Relaxed structures from a DFT study of Li on Si's site in Si3N4 (P31c)

They can include metastable forms and reference structures, such as a clean host or a free molecule. Learned potentials proposed many of the starting structures, and made any amorphous part.

A periodic cell (LiN48Si35, charge -1), relaxed in DD-RSH-CAM:
84
Lattice="3.8763 -6.7139 5.6197 -7.7525 0 5.6197 -3.8763 -6.7139 -5.6197" pbc="T T T"
N -3.854 -6.695 -4.009
N -2.681 -8.854 -2.638
N -6.353 -6.696 -2.588
N -2.615 -4.579 -2.621
N -1.652 -11.223 -1.438
N -8.803 -6.384 -1.261
N -1.149 -6.419 -1.307
N -4.954 -9.35 -1.237
Si -3.51 -8.353 -1.211
N -3.928 -6.67 -1.208
Si -5.549 -6.12 -1.167
Si -2.636 -5.533 -1.208
N -5.646 -4.392 -1.172
N -1.146 -2.631 -1.244
Si -6.155 -9.599 0.004
Si -0.894 -7.525 -0.028
Si -7.994 -7.273 -0.005
Si -2.303 -2.867 0.029
Li -2.019 -10.427 0.146
N -2.389 -8.488 0.115
Si -5.229 -3.267 0.051
N -6.347 -6.766 0.208
N -2.712 -4.555 0.21
N -5.524 -9.03 1.533
N -8.778 -7.026 1.531
Si 0.252 -11.662 1.631
Si -10.317 -7.83 1.616
Si -5.533 -7.293 1.632
N -1.12 -6.949 1.583
N -5.034 -4.078 1.58
N -1.674 -2.293 1.555
Si -1.615 -0.539 1.633
N -1.174 -10.876 1.715
Si -2.61 -7.793 1.708
N -3.926 -6.682 1.672
Si -3.563 -4.992 1.659
N -3.863 -11.192 2.512
N 0.009 -4.483 2.464
N -7.739 -4.517 2.571
Si -4.11 -12.864 2.824
Si -5.195 -10.166 2.816
Si -8.001 -6.194 2.84
Si -0.207 -6.163 2.799
Si -6.183 -3.852 2.847
Si 1.594 -3.851 2.808
Si -1.302 -3.434 2.814
Si -2.28 -10.553 2.867
Si -9.069 -3.471 2.857
N -6.49 -11.308 3.001
N -2.701 -8.859 3.024
N 1.382 -6.813 2.995
N -6.353 -6.717 3.017
N -2.608 -4.578 3.031
N -6.548 -2.159 3.029
N -1.006 -6.387 4.349
Si -6.48 -12.264 4.448
N -4.957 -9.383 4.351
N -3.847 -6.711 4.439
Si -5.503 -6.211 4.423
Si 2.242 -6.145 4.383
Si -2.54 -5.58 4.447
N -5.576 -4.459 4.372
Si -3.536 -8.415 4.461
Si -7.428 -1.7 4.454
N -3.858 -2.246 5.305
N -0.005 -8.947 5.357
N -7.127 -8.222 5.407
Si -0.214 -7.255 5.629
Si -5.208 -3.288 5.607
Si -6.065 -9.575 5.659
N -6.255 -7.071 5.746
N -6.622 -11.191 5.796
N -2.605 -8.794 5.848
N 1.436 -6.758 5.81
N -2.667 -4.569 5.83
N -6.466 -2.105 5.809
N -5.039 -4.107 7.109
N -5.42 -9.093 7.188
N -1.03 -7.006 7.162
Si -2.555 -7.828 7.277
Si -5.484 -7.379 7.285
N -3.88 -6.71 7.271
Si -3.57 -5.006 7.257
N -3.869 -6.73 10.059

A periodic cell (LiN48Si35, charge -3), relaxed in DD-RSH-CAM:
84
Lattice="3.8763 -6.7139 5.6197 -7.7525 0 5.6197 -3.8763 -6.7139 -5.6197" pbc="T T T"
N -3.861 -6.732 -3.993
N -2.719 -8.87 -2.613
N -6.352 -6.706 -2.583
N -2.581 -4.624 -2.603
N -1.645 -11.243 -1.43
N -5.051 -9.326 -1.28
N -8.795 -6.414 -1.265
N -1.027 -6.382 -1.256
N -1.156 -2.64 -1.271
N -3.9 -6.676 -1.205
Si -5.517 -6.115 -1.171
Si -2.563 -5.589 -1.173
N -5.648 -4.389 -1.198
Si -3.545 -8.408 -1.134
Li -1.36 -10.032 -0.009
Si -6.174 -9.594 0.005
Si -7.978 -7.265 0.009
Si -0.22 -7.313 0.004
Si -5.244 -3.267 0.024
Si -2.31 -2.879 0.011
N -2.738 -8.725 0.239
N -6.331 -6.753 0.22
N -2.694 -4.562 0.215
N -8.77 -7.034 1.548
N -1.046 -7 1.535
N -1.687 -2.31 1.539
Si 0.269 -11.707 1.649
N -5.595 -9.026 1.556
Si -2.572 -7.846 1.604
N -5.029 -4.068 1.558
Si -1.623 -0.556 1.639
N -1.155 -10.915 1.703
Si -10.317 -7.851 1.65
Si -5.504 -7.286 1.655
N -3.898 -6.678 1.691
Si -3.563 -5.006 1.653
N -3.88 -11.188 2.528
N -7.739 -4.479 2.509
N -0.005 -4.492 2.488
Si -4.106 -12.86 2.827
Si -2.283 -10.534 2.813
Si -5.215 -10.157 2.832
Si -7.987 -6.161 2.839
Si -0.219 -6.182 2.802
Si 1.586 -3.851 2.844
Si -6.182 -3.826 2.817
Si -9.098 -3.448 2.796
Si -1.323 -3.441 2.817
N -6.482 -11.337 3.015
N -2.679 -8.837 3.033
N 1.369 -6.826 3.028
N -6.33 -6.662 3.033
N -2.619 -4.595 3.03
N -6.558 -2.142 3.019
N -5.551 -4.386 4.336
N -5.008 -9.357 4.358
Si -3.565 -8.42 4.444
N -1.033 -6.406 4.353
Si 2.231 -6.144 4.401
Si -6.472 -12.298 4.468
N -3.88 -6.708 4.472
Si -5.513 -6.127 4.475
Si -2.561 -5.588 4.454
Si -7.441 -1.709 4.453
N -7.647 -8.86 5.216
N -0.012 -8.955 5.336
N -3.87 -2.23 5.307
Si -6.241 -9.596 5.604
Si -0.22 -7.264 5.627
Si -5.213 -3.264 5.615
N -2.621 -8.795 5.843
N 1.426 -6.78 5.819
N -2.688 -4.567 5.836
N -6.485 -2.107 5.82
N -6.534 -11.305 5.851
N -6.329 -6.649 5.875
N -5.525 -9.043 7.135
N -5.037 -4.066 7.126
N -1.034 -7.011 7.162
Si -2.574 -7.818 7.267
Si -5.529 -7.31 7.253
N -3.892 -6.703 7.278
Si -3.588 -4.996 7.277
N -3.879 -6.748 10.068

A periodic cell (LiN48Si35, charge -2, net moment 1 μB), relaxed in DD-RSH-CAM:
84
Lattice="3.8763 -6.7139 5.6197 -7.7525 0 5.6197 -3.8763 -6.7139 -5.6197" pbc="T T T"
N -3.866 -6.729 -3.993
N -2.705 -8.87 -2.622
N -6.351 -6.701 -2.585
N -2.586 -4.62 -2.601
N -1.63 -11.241 -1.44
N -5.014 -9.333 -1.261
N -8.797 -6.408 -1.263
N -1.046 -6.375 -1.271
N -1.156 -2.638 -1.259
Si -3.517 -8.393 -1.151
N -3.906 -6.677 -1.206
Si -5.524 -6.118 -1.169
Si -2.583 -5.579 -1.173
N -5.643 -4.39 -1.195
Li -1.446 -10.133 0.021
Si -6.167 -9.595 0.005
Si -7.982 -7.268 0.007
Si -0.321 -7.257 0.029
Si -5.241 -3.267 0.029
Si -2.312 -2.879 0.021
N -2.564 -8.627 0.173
N -6.335 -6.755 0.218
N -2.696 -4.564 0.219
N -5.569 -9.027 1.549
N -8.779 -7.029 1.542
N -1.685 -2.311 1.548
Si -10.32 -7.849 1.641
Si -2.574 -7.832 1.618
Si -5.508 -7.286 1.646
N -1.049 -6.991 1.572
N -5.033 -4.072 1.561
Si -1.625 -0.56 1.641
Si 0.265 -11.712 1.662
N -1.143 -10.885 1.706
N -3.9 -6.681 1.685
Si -3.566 -5.001 1.657
N -3.873 -11.189 2.527
N -7.741 -4.479 2.511
N -0.002 -4.49 2.493
Si -4.106 -12.862 2.827
Si -2.281 -10.538 2.827
Si -5.212 -10.164 2.819
Si -7.991 -6.159 2.824
Si -0.216 -6.168 2.831
Si 1.588 -3.853 2.832
Si -6.183 -3.825 2.819
Si -9.092 -3.455 2.824
Si -1.318 -3.439 2.826
N -6.487 -11.332 3.013
N -2.695 -8.842 3.021
N 1.37 -6.818 3.023
N -6.341 -6.676 3.025
N -2.619 -4.593 3.035
N -6.564 -2.143 3.018
N -5.564 -4.397 4.342
N -5.012 -9.355 4.355
Si -3.558 -8.413 4.444
N -1.037 -6.406 4.364
Si 2.237 -6.149 4.399
Si -6.473 -12.303 4.457
N -3.889 -6.71 4.469
Si -5.525 -6.137 4.458
Si -2.566 -5.585 4.458
Si -7.439 -1.71 4.454
N -7.562 -8.803 5.175
N -0.012 -8.953 5.34
N -3.865 -2.234 5.309
Si -6.145 -9.639 5.64
Si -0.22 -7.264 5.634
Si -5.212 -3.268 5.613
N -6.561 -11.293 5.844
N -2.623 -8.796 5.84
N 1.428 -6.774 5.819
N -6.363 -6.743 5.833
N -2.686 -4.567 5.838
N -6.481 -2.107 5.817
N -5.043 -4.083 7.118
N -5.527 -9.051 7.157
N -1.037 -7.009 7.166
Si -2.573 -7.819 7.266
Si -5.534 -7.315 7.254
N -3.9 -6.708 7.269
Si -3.589 -5.001 7.272
N -3.876 -6.747 10.067

A periodic cell (LiN48Si35, charge -1), relaxed in HSE06:
84
Lattice="3.8763 -6.7139 5.6197 -7.7525 0 5.6197 -3.8763 -6.7139 -5.6197" pbc="T T T"
N -3.855 -6.695 -4.003
N -2.672 -8.85 -2.633
N -6.354 -6.705 -2.583
N -2.622 -4.572 -2.612
N -1.643 -11.216 -1.435
N -8.807 -6.38 -1.27
N -1.15 -6.418 -1.307
N -4.949 -9.35 -1.239
Si -3.508 -8.354 -1.207
N -3.931 -6.672 -1.201
Si -5.553 -6.121 -1.162
Si -2.64 -5.533 -1.202
N -5.65 -4.394 -1.176
N -1.143 -2.631 -1.247
Si -6.156 -9.602 -0.005
Si -0.899 -7.53 -0.029
Si -7.998 -7.27 -0.015
Si -5.229 -3.269 0.047
Si -2.301 -2.865 0.026
Li -2.021 -10.423 0.147
N -2.393 -8.498 0.121
N -6.353 -6.761 0.217
N -2.703 -4.554 0.217
N -5.528 -9.027 1.524
N -8.777 -7.024 1.524
Si 0.254 -11.662 1.634
Si -10.316 -7.828 1.617
Si -5.532 -7.291 1.638
N -1.119 -6.946 1.583
N -5.032 -4.081 1.576
N -1.671 -2.291 1.553
Si -1.617 -0.538 1.635
N -1.171 -10.866 1.705
Si -2.608 -7.795 1.713
N -3.925 -6.682 1.678
Si -3.56 -4.992 1.662
N -3.863 -11.191 2.492
N 0.014 -4.481 2.451
N -7.739 -4.518 2.555
Si -4.109 -12.865 2.816
Si -5.195 -10.16 2.809
Si -8.005 -6.196 2.838
Si -0.206 -6.16 2.798
Si -6.181 -3.854 2.842
Si 1.6 -3.848 2.808
Si -1.3 -3.433 2.812
Si -2.277 -10.553 2.861
Si -9.07 -3.47 2.852
N -6.491 -11.3 3.006
N -2.692 -8.858 3.032
N 1.38 -6.817 3.004
N -6.36 -6.726 3.025
N -2.61 -4.571 3.037
N -6.539 -2.16 3.037
N -4.955 -9.387 4.349
N -1.008 -6.39 4.348
Si -6.483 -12.264 4.45
N -3.848 -6.71 4.444
Si -5.506 -6.213 4.429
Si 2.244 -6.14 4.388
N -5.579 -4.464 4.37
Si -3.536 -8.415 4.465
Si -2.539 -5.578 4.45
Si -7.425 -1.703 4.459
N -0.005 -8.948 5.34
N -3.858 -2.244 5.287
N -7.132 -8.232 5.398
Si -0.214 -7.255 5.626
Si -5.206 -3.291 5.6
Si -6.066 -9.58 5.656
N -6.613 -11.197 5.802
N -6.27 -7.066 5.751
N 1.432 -6.746 5.816
N -2.659 -4.573 5.838
N -6.468 -2.114 5.817
N -2.611 -8.802 5.854
N -5.037 -4.106 7.106
N -5.417 -9.088 7.183
N -1.034 -7.009 7.159
Si -2.557 -7.832 7.282
Si -5.487 -7.374 7.289
N -3.881 -6.711 7.274
Si -3.57 -5.007 7.262
N -3.87 -6.733 10.064

A periodic cell (LiN48Si35, charge -1), relaxed in DD-RSH-CAM:
84
Lattice="3.8763 -6.7139 5.6197 -7.7525 0 5.6197 -3.8763 -6.7139 -5.6197" pbc="T T T"
N -3.856 -6.692 -4.008
N -2.682 -8.853 -2.639
N -6.349 -6.694 -2.589
N -2.615 -4.576 -2.617
N -1.659 -11.222 -1.43
N -8.798 -6.378 -1.266
N -1.154 -6.43 -1.31
N -4.952 -9.349 -1.238
Si -3.507 -8.35 -1.21
N -3.929 -6.67 -1.205
Si -5.548 -6.119 -1.165
Si -2.636 -5.537 -1.208
N -5.64 -4.391 -1.174
N -1.145 -2.628 -1.245
Si -6.157 -9.598 0
Si -0.897 -7.538 -0.028
Si -7.993 -7.271 -0.007
Si -2.302 -2.869 0.027
N -2.396 -8.493 0.118
Si -5.225 -3.267 0.052
Li -2.177 -10.516 0.196
N -6.347 -6.765 0.21
N -2.71 -4.554 0.21
N -5.526 -9.027 1.529
N -8.778 -7.023 1.528
Si 0.254 -11.657 1.629
Si -10.316 -7.826 1.616
Si -5.531 -7.29 1.634
N -1.121 -6.952 1.582
N -5.034 -4.08 1.579
N -1.671 -2.294 1.553
Si -1.615 -0.54 1.633
N -1.166 -10.856 1.711
Si -2.608 -7.792 1.709
N -3.925 -6.682 1.674
Si -3.563 -4.993 1.658
N -3.853 -11.186 2.491
N 0.009 -4.484 2.462
N -7.74 -4.516 2.571
Si -4.105 -12.859 2.819
Si -5.189 -10.161 2.812
Si -8.004 -6.193 2.841
Si -0.207 -6.164 2.795
Si -6.183 -3.852 2.847
Si 1.594 -3.852 2.812
Si -1.3 -3.435 2.813
Si -2.267 -10.547 2.869
Si -9.069 -3.47 2.855
N -6.479 -11.307 2.998
N -2.696 -8.856 3.027
N 1.385 -6.808 2.992
N -6.355 -6.716 3.017
N -2.606 -4.579 3.03
N -6.545 -2.159 3.031
N -4.954 -9.383 4.35
N -1.007 -6.392 4.348
Si -6.476 -12.261 4.449
N -3.847 -6.711 4.439
Si -5.503 -6.212 4.423
Si 2.246 -6.143 4.381
Si -2.538 -5.581 4.446
N -5.574 -4.459 4.372
Si -3.533 -8.415 4.462
Si -7.425 -1.7 4.455
N -3.858 -2.244 5.301
N -0.002 -8.947 5.354
N -7.122 -8.219 5.399
Si -0.213 -7.256 5.628
Si -5.205 -3.289 5.609
Si -6.065 -9.57 5.657
N -6.254 -7.063 5.749
N -6.608 -11.19 5.799
N -2.602 -8.796 5.848
N 1.434 -6.747 5.813
N -2.664 -4.569 5.829
N -6.463 -2.105 5.811
N -5.035 -4.105 7.112
N -5.417 -9.09 7.187
N -1.028 -7.005 7.162
Si -2.552 -7.829 7.278
Si -5.48 -7.376 7.284
N -3.876 -6.71 7.271
Si -3.566 -5.006 7.257
N -3.865 -6.729 10.058
